Relaxed structures: InGaAsSb

Films of InGaAsSb were cut with (010) or (100) faces. Each has the bulk's composition, and bare surfaces. Indices refer to the conventional cell of the ordered crystal (Pmm2). On the tetragonal axes of the simpler crystal in which Ga and In aren't told apart, (010) is of the type {100} and (100) is of the type {100}. The in-plane lattice was held at the bulk's, and all atoms relaxed.

The (010) surface of InGaAsSb (Pmm2), 11.0 Å film, relaxed in PBE (GPAW):
20
Lattice="12.3696 0 0 0 4.3747 0 0 0 21.8054" pbc="T T F"
Sb 1.655 0 6.03
As 7.442 0 6.505
In 3.085 2.187 7.022
Ga 8.623 2.187 7.05
In 0.136 0 8.464
Sb 10.726 2.187 8.668
Ga 6.394 0 8.782
As 5.038 2.187 8.793
Sb 1.641 0 10.903
As 7.796 0 10.903
In 3.405 2.187 10.903
Ga 9.196 2.187 10.903
Ga 6.394 0 13.023
As 5.038 2.187 13.012
Sb 10.726 2.187 13.138
In 0.136 0 13.342
In 3.085 2.187 14.783
Ga 8.623 2.187 14.755
As 7.442 0 15.3
Sb 1.655 0 15.776

The (100) surface of InGaAsSb (Pmm2), 10.9 Å film, relaxed in PBE (GPAW):
20
Lattice="4.3972 0 0 0 12.3696 0 0 0 21.7544" pbc="T T F"
Sb 0 10.385 6.102
As 0 5.206 6.465
In 2.199 3.819 6.956
Ga 2.199 9.234 7.1
In 0 12.071 8.427
Sb 2.199 1.478 8.522
Ga 0 6.155 8.79
As 2.199 7.511 8.879
In 2.199 3.13 10.877
As 0 4.714 10.877
Ga 2.199 9.027 10.877
Sb 0 10.576 10.877
As 2.199 7.511 12.876
Ga 0 6.155 12.965
Sb 2.199 1.478 13.232
In 0 12.071 13.327
Ga 2.199 9.234 14.654
In 2.199 3.819 14.799
As 0 5.206 15.289
Sb 0 10.385 15.652
